Relaxed structures: TlCuSe

In TlCuSe, every Se atom was replaced by S or Te. Each began in the structure of TlCuSe, and the atoms and the lattice relaxed within its symmetry.

TlCuSe (P4/nmm), relaxed in rVV10 (our DFT code):
{"group": "P4/nmm", "origin": 2, "cell": {"a": 4.142, "c": 8.248}, "sites": [["Cu", "2a", 0.25, 0.75, 0], ["Se", "2c", 0.25, 0.25, 0.1837], ["Tl", "2c", 0.25, 0.25, 0.6511]]}

TlCuSe (P4/nmm), relaxed in LDA (GPAW):
{"group": "P4/nmm", "origin": 2, "cell": {"a": 3.868, "c": 8.275}, "sites": [["Cu", "2a", 0.25, 0.75, 0], ["Se", "2c", 0.25, 0.25, 0.1843], ["Tl", "2c", 0.25, 0.25, 0.6406]]}

TlCuS (P4/nmm), relaxed in LDA (GPAW):
{"group": "P4/nmm", "origin": 2, "cell": {"a": 3.769, "c": 8.076}, "sites": [["Cu", "2a", 0.25, 0.75, 0], ["S", "2c", 0.25, 0.25, 0.1748], ["Tl", "2c", 0.25, 0.25, 0.6534]]}

TlCuTe (P4/nmm), unstable to distortion according to a learned potential, relaxed in rVV10 (our DFT code):
{"group": "P4/nmm", "origin": 2, "cell": {"a": 4.409, "c": 8.358}, "sites": [["Cu", "2a", 0.25, 0.75, 0], ["Te", "2c", 0.25, 0.25, 0.1908], ["Tl", "2c", 0.25, 0.25, 0.643]]}

TlCuTe (P4/nmm), unstable to distortion according to a learned potential, relaxed in LDA (GPAW) (doubtful: it relaxed to a cell whose proportions differ from the given one's by over 8%):
{"group": "P4/nmm", "origin": 2, "cell": {"a": 3.925, "c": 8.969}, "sites": [["Cu", "2a", 0.25, 0.75, 0], ["Te", "2c", 0.25, 0.25, 0.1868], ["Tl", "2c", 0.25, 0.25, 0.6068]]}

TlCuS (P4/nmm), held on the lattice of TlCuSe, relaxed in r2SCAN+rVV10 (our DFT code):
{"group": "P4/nmm", "origin": 2, "cell": {"a": 4.012, "c": 8.317}, "sites": [["Cu", "2a", 0.25, 0.75, 0], ["S", "2c", 0.25, 0.25, 0.1611], ["Tl", "2c", 0.25, 0.25, 0.6787]]}

TlCuS (P4/nmm), held on the lattice of TlCuSe, relaxed in rVV10 (our DFT code):
{"group": "P4/nmm", "origin": 2, "cell": {"a": 4.143, "c": 8.247}, "sites": [["Cu", "2a", 0.25, 0.75, 0], ["S", "2c", 0.25, 0.25, 0.1637], ["Tl", "2c", 0.25, 0.25, 0.6758]]}

TlCuS (P4/nmm), held on the lattice of TlCuSe, relaxed in LDA (GPAW):
{"group": "P4/nmm", "origin": 2, "cell": {"a": 3.867, "c": 8.279}, "sites": [["Cu", "2a", 0.25, 0.75, 0], ["S", "2c", 0.25, 0.25, 0.1654], ["Tl", "2c", 0.25, 0.25, 0.6728]]}
